Relaxed structures: ZnS

In ZnS, one Zn atom in 18 (site 2 of 3) was replaced by B or Ni. All runs used one cell of 36 atoms, in which the atoms and the lattice relaxed.

B substituting for Zn (site 2 of 3) in ZnS (P63mc), 1 in 18, spin-polarized, relaxed in r2SCAN:
{"group": "P31m", "cell": {"a": 6.585, "c": 18.427}, "sites": [["B", "1a", 0, 0, 0.1678], ["S", "1a", 0, 0, 0.2753], ["S", "1a", 0, 0, 0.9571], ["S", "2b", "1/3", "2/3", 0.2897], ["S", "2b", "1/3", "2/3", 0.9664], ["S", "3c", 0, 0.3299, 0.454], ["S", "3c", 0, 0.3362, 0.7936], ["S", "3c", 0, 0.6671, 0.624], ["S", "3c", 0, 0.7165, 0.1333], ["Zn", "1a", 0, 0, 0.8312], ["Zn", "2b", "1/3", "2/3", 0.1631], ["Zn", "2b", "1/3", "2/3", 0.8382], ["Zn", "3c", 0, 0.3317, 0.3277], ["Zn", "3c", 0, 0.3346, 0.6668], ["Zn", "3c", 0, 0.6647, 0.4974], ["Zn", "3c", 0, 0.6767, 0.0053]]}

B substituting for Zn (site 2 of 3) in ZnS (P63mc), 1 in 18, spin-polarized, relaxed in PBEsol:
{"group": "P31m", "cell": {"a": 6.543, "c": 18.319}, "sites": [["B", "1a", 0, 0, 0.832], ["S", "1a", 0, 0, 0.043], ["S", "1a", 0, 0, 0.7246], ["S", "2b", "1/3", "2/3", 0.0334], ["S", "2b", "1/3", "2/3", 0.7105], ["S", "3c", 0, 0.3298, 0.5461], ["S", "3c", 0, 0.3364, 0.2065], ["S", "3c", 0, 0.6672, 0.376], ["S", "3c", 0, 0.7162, 0.8667], ["Zn", "1a", 0, 0, 0.169], ["Zn", "2b", "1/3", "2/3", 0.1617], ["Zn", "2b", "1/3", "2/3", 0.837], ["Zn", "3c", 0, 0.3314, 0.6723], ["Zn", "3c", 0, 0.3347, 0.3331], ["Zn", "3c", 0, 0.6645, 0.5027], ["Zn", "3c", 0, 0.6768, 0.9947]]}

B substituting for Zn (site 2 of 3) in ZnS (P63mc), 1 in 18, spin-polarized, relaxed in r2SCAN+rVV10:
{"group": "P31m", "cell": {"a": 6.559, "c": 18.353}, "sites": [["B", "1a", 0, 0, 0.168], ["S", "1a", 0, 0, 0.2756], ["S", "1a", 0, 0, 0.9571], ["S", "2b", "1/3", "2/3", 0.2895], ["S", "2b", "1/3", "2/3", 0.9666], ["S", "3c", 0, 0.3299, 0.4539], ["S", "3c", 0, 0.3364, 0.7936], ["S", "3c", 0, 0.6672, 0.624], ["S", "3c", 0, 0.7158, 0.1334], ["Zn", "1a", 0, 0, 0.831], ["Zn", "2b", "1/3", "2/3", 0.1628], ["Zn", "2b", "1/3", "2/3", 0.8384], ["Zn", "3c", 0, 0.3315, 0.3276], ["Zn", "3c", 0, 0.3347, 0.6669], ["Zn", "3c", 0, 0.6645, 0.4973], ["Zn", "3c", 0, 0.6767, 0.0054]]}

Ni substituting for Zn (site 2 of 3) in ZnS (P63mc), 1 in 18, spin-polarized, relaxed in r2SCAN (doubtful: the run may have ended in a false, metastable or unconverged electronic or spin state):
{"group": "P31m", "cell": {"a": 6.592, "c": 18.62}, "sites": [["Ni", "1a", 0, 0, 0.8363], ["S", "1a", 0, 0, 0.0412], ["S", "1a", 0, 0, 0.7137], ["S", "2b", "1/3", "2/3", 0.0403], ["S", "2b", "1/3", "2/3", 0.708], ["S", "3c", 0, 0.3323, 0.5428], ["S", "3c", 0, 0.3336, 0.2078], ["S", "3c", 0, 0.6666, 0.3751], ["S", "3c", 0, 0.6711, 0.8727], ["Zn", "1a", 0, 0, 0.1664], ["Zn", "2b", "1/3", "2/3", 0.1658], ["Zn", "2b", "1/3", "2/3", 0.8326], ["Zn", "3c", 0, 0.3297, 0.6682], ["Zn", "3c", 0, 0.3334, 0.3332], ["Zn", "3c", 0, 0.6661, 0.5007], ["Zn", "3c", 0, 0.6674, 0.9983]]}

Ni substituting for Zn (site 2 of 3) in ZnS (P63mc), 1 in 18, spin-polarized, relaxed in PBEsol:
{"group": "P31m", "cell": {"a": 6.547, "c": 18.482}, "sites": [["Ni", "1a", 0, 0, 0.8354], ["S", "1a", 0, 0, 0.0413], ["S", "1a", 0, 0, 0.7146], ["S", "2b", "1/3", "2/3", 0.0397], ["S", "2b", "1/3", "2/3", 0.7085], ["S", "3c", 0, 0.3248, 0.872], ["S", "3c", 0, 0.3333, 0.3752], ["S", "3c", 0, 0.6661, 0.2077], ["S", "3c", 0, 0.6678, 0.5432], ["Zn", "1a", 0, 0, 0.1664], ["Zn", "2b", "1/3", "2/3", 0.1653], ["Zn", "2b", "1/3", "2/3", 0.8336], ["Zn", "3c", 0, 0.3317, 0.9976], ["Zn", "3c", 0, 0.3339, 0.501], ["Zn", "3c", 0, 0.6665, 0.3331], ["Zn", "3c", 0, 0.6701, 0.6688]]}

Ni substituting for Zn (site 2 of 3) in ZnS (P63mc), 1 in 18, spin-polarized, relaxed in r2SCAN+rVV10 (doubtful: the run may have ended in a false, metastable or unconverged electronic or spin state):
{"group": "P31m", "cell": {"a": 6.566, "c": 18.548}, "sites": [["Ni", "1a", 0, 0, 0.8364], ["S", "1a", 0, 0, 0.0412], ["S", "1a", 0, 0, 0.7139], ["S", "2b", "1/3", "2/3", 0.0403], ["S", "2b", "1/3", "2/3", 0.708], ["S", "3c", 0, 0.3288, 0.8727], ["S", "3c", 0, 0.3334, 0.3751], ["S", "3c", 0, 0.6664, 0.2078], ["S", "3c", 0, 0.6677, 0.5428], ["Zn", "1a", 0, 0, 0.1664], ["Zn", "2b", "1/3", "2/3", 0.1658], ["Zn", "2b", "1/3", "2/3", 0.8326], ["Zn", "3c", 0, 0.3326, 0.9982], ["Zn", "3c", 0, 0.3339, 0.5007], ["Zn", "3c", 0, 0.6666, 0.3332], ["Zn", "3c", 0, 0.6705, 0.6683]]}
